Relaxed structures: ZrC

In ZrC, a fraction x of the Zr atoms was replaced by Sn. Every composition used one cell of 8 atoms with 4 of these sites, and the atoms and the lattice relaxed.

ZrC (F-43m), relaxed in PBEsol (Quantum ESPRESSO):
{"group": "F-43m", "cell": {"a": 5.044}, "sites": [["C", "4a", 0, 0, 0], ["Zr", "4c", 0.25, 0.25, 0.25]]}
